Relaxed structures: In

Films of In were cut with (001), (110), (111) or (311) faces. Each has the bulk's composition, and bare surfaces. The in-plane lattice was held at the bulk's, and all atoms relaxed.

The (001) surface of In (Fm-3m), 9.5 Å film, relaxed in PBE (VASP):
4
Lattice="3.3864 0 0 0 3.3864 0 0 0 20.1495" pbc="T T F"
In 1.693 1.693 6.478
In 0 0 8.91
In 1.693 1.693 11.24
In 0 0 13.671

The (110) surface of In (Fm-3m), 10.1 Å film, relaxed in PBE (VASP):
6
Lattice="3.3864 0 0 0 4.789 0 0 0 21.4257" pbc="T T F"
In 1.693 2.395 6.731
In 0 0 8.232
In 1.693 2.395 9.961
In 0 0 11.464
In 1.693 2.395 13.194
In 0 0 14.695

The (111) surface of In (Fm-3m), 8.3 Å film, relaxed in PBE (VASP):
3
Lattice="3.3864 0 0 -1.6932 2.9327 0 0 0 18.5037" pbc="T T F"
In 1.693 0.978 6.536
In 0 1.955 9.252
In 0 0 11.967

The (311) surface of In (Fm-3m), 10.1 Å film, relaxed in PBE (VASP):
7
Lattice="3.3864 0 0 -1.6932 5.6156 0 0 0 21.6226" pbc="T T F"
In 0 3.434 6.645
In 1.693 0.789 7.846
In 1.693 3.75 9.44
In 0 1.021 10.811
In 0 3.907 12.182
In 1.693 1.253 13.776
In 1.693 4.224 14.978
